Magnetic moments of ScCrC2 (Cmcm)

The starting structure is Materials Project mp-1188534.

Method
VASP relaxed the atoms and the lattice in PBE, with PBE PAW potentials (C, Sc_sv, Cr_pv), a 520 eV cutoff, Gaussian smearing of 0.1 eV and 8×3×5 k-points along the computed cell's own vectors. The spins are collinear and spin–orbit coupling is left out, so no moment has an orbital part. An atom's moment is the part within a sphere round it, so the atoms' moments needn't add up to the cell's.

Computing times, on virtual CPUs of a shared server
Method | k-points | Work | Runs | Total CPU time
PBE (VASP) | 8×3×5 | 1 cell of 16 atoms, relaxed | 5 | 49 min
A total includes any relaxation, mostly from another method's geometry, and further runs for band edges, spin states, other properties or references, whose cells and meshes can differ.

The relaxed crystal lies within 0.1 Å of the higher symmetry P63/mmc. In a test of crystals so near a higher symmetry, about one in twenty had stopped over 1 meV per atom short of its minimum. The PBE formation energy is against the pure elements, each relaxed by the same method, and has no fitted corrections. In a test on known compounds, such values lay typically 0.05 eV per atom from measured enthalpies, and over 0.18 in one case of ten. It doesn't show whether the crystal is stable against other compounds.

Structure
The crystal is orthorhombic (Cmcm). Its 16-atom cell in fractional coordinates:
a, b, c = 3.243, 9.037, 5.65 Å; α, β, γ = 90°, 90°, 90°
C 0 0.4155 0.4164
C 0 0.5845 0.4164
C 0.5 0.0845 0.5836
C 0.5 0.9155 0.5836
C 0 0.9155 0.0836
C 0 0.0845 0.0836
C 0.5 0.5845 0.9164
C 0.5 0.4155 0.9164
Sc 0 0.75 0.75
Sc 0 0.25 0.75
Sc 0.5 0.75 0.25
Sc 0.5 0.25 0.25
Cr 0 0.5 0.0846
Cr 0.5 0 0.9154
Cr 0 0 0.4154
Cr 0.5 0.5 0.5846

Spin moments in μB, in the same order of atoms:
PBE: 0.00 0.00 0.00 0.00 0.00 0.00 0.00 0.00 0.00 0.00 0.00 0.00 0.00 0.00 0.00 0.00

Results
Property | Method and value
Net spin moment of the 16-atom cell | PBE gives 0.00 μB
Formation energy | PBE gives −0.350 eV/atom
Volume | PBE gives 10.35 Å³ per atom

In PBE the state given has no atom with a moment of 0.1 μB or more, and no gap or one of under 0.1 eV. Its spins started with sizes of 3 μB on Cr. The crystal was first relaxed from a start with parallel spins, and two other patterns of signs were then tried at that geometry. Both ended with much the same moments as the first. An order that wasn't tried may lie lower. The relaxation kept the symmetry of the atoms and their starting spins. Any distortions of under 0.02 Å were then averaged out. The crystal started in the space group Pmmn and ended in Cmcm.